Relaxed structures: NaBiSSe

Films of NaBiSSe with (11-20) faces were cut to different thicknesses. Each has the bulk's composition, and bare surfaces. The in-plane lattice was held at the bulk's, and all atoms relaxed.

The (11-20) surface of NaBiSSe (R3m), 4.1 Å film, relaxed in PBE (Quantum ESPRESSO):
8
Lattice="7.3769 0.0013 0 -2.3324 6.7934 0 0 0 15.074" pbc="T T F"
Se 1.376 1.809 6.49
S 3.683 4.986 6.746
Bi 1.399 6.739 6.745
Na 6.153 3.453 6.788
Na 7.32 0.056 8.286
S 4.849 1.59 8.328
Bi 2.565 3.342 8.329
Se 0.21 5.205 8.584

The (11-20) surface of NaBiSSe (R3m), 6.2 Å film, relaxed in PBE (Quantum ESPRESSO):
12
Lattice="7.3769 0.0013 0 -2.3324 6.7934 0 0 0 17.148" pbc="T T F"
Se 1.195 1.838 6.469
Na 6.094 3.388 6.611
S 3.752 5.242 6.554
Bi 1.706 6.618 6.598
Na -0.001 0.122 8.574
S 4.78 1.517 8.574
Bi 2.295 3.147 8.574
Se 0.221 5.209 8.574
Na 6.094 3.388 10.537
Bi 1.706 6.618 10.55
S 3.752 5.242 10.594
Se 1.195 1.838 10.679

The (11-20) surface of NaBiSSe (R3m), 8.3 Å film, relaxed in PBE (Quantum ESPRESSO):
16
Lattice="7.3769 0.0013 0 -2.3324 6.7934 0 0 0 19.2219" pbc="T T F"
Se 1.39 1.774 6.361
Na 6.111 3.409 6.558
S 3.692 5.064 6.576
Bi 1.432 6.765 6.646
Bi 2.566 3.377 8.222
Na 7.336 0.056 8.267
S 4.866 1.603 8.299
Se 0.161 5.133 8.413
Se 1.328 1.736 10.809
S 3.7 4.999 10.923
Na 6.17 3.453 10.955
Bi 1.4 6.774 11
S 4.858 1.667 12.646
Bi 2.598 3.368 12.576
Na 7.277 0.012 12.664
Se 0.224 5.171 12.86
